Tetragonal Cs3RbBr2I2 from first principles

Cs3RbBr2I2 was modelled from Cs2BrI (P4/mmm; itself made from CsI by substitution) by replacing 25% of the Cs by Rb in an ordered pattern.

The geometry is from PBEsol (VASP, 450 eV cutoff) under symmetry constraints. Values from the machine-learned potential PET-OMat-S and revPBE (GPAW) follow a separate relaxation.

Computing times, on virtual CPUs of a shared server
Method | k-points | One run
PBEsol (VASP) | 4×4×4 | not given
revPBE (GPAW) | 4×4×4 | 4 min on 2 CPUs
PET-OMat-S | n/a | under 1 s on 1 CPU
One run is the wall time to compute the 8-atom cell from scratch, at fixed geometry with those k-points, plus any analysis of its bands, orbitals and charges, which differs between methods.

Spin-orbit coupling is left out of the properties listed below, though the crystal holds I. The formation energy's elemental references include the Br2 molecule and the I2 molecule.

{"space_group": "I4mm (No. 107)", "abc_angstrom": [6.141, 6.141, 17.412], "angles": [90, 90, 90], "sites": [["Br", "4b", 0, 0.5, 0.2518], ["I", "4b", 0, 0.5, 0.4977], ["Rb", "2a", 0, 0, 0.37], ["Cs", "2a", 0, 0, 0.8674], ["Cs", "2a", 0, 0, 0.1322], ["Cs", "2a", 0, 0, 0.6313]]}

Property | PBEsol | PET-OMat-S | revPBE
Band gap (eV) | 3.63 | n/a | 3.58
Formation energy (eV/atom) | −1.771 | −1.733 | −1.638
Volume per atom (Å³) | 41.04 | 45.38 | 49.97
Mean static permittivity | 8.4 | n/a | n/a
Bulk modulus (GPa) | 14 | 11 | n/a
Harmonic-mean electron mass (m_e) | 0.289 | n/a | 0.345
Harmonic-mean hole mass (m_e) | 1.25 | n/a | 1.65

In PBEsol the gap is indirect; the valence edge is mainly I p; the conduction edge is mainly Cs s, I s and Br s.

At 0 K, PBEsol finds no imaginary vibration at the zone centre. Its PBEsol energy of mixing from Cs2BrI and Rb2BrI in the P4/mmm structure is +3 meV/atom.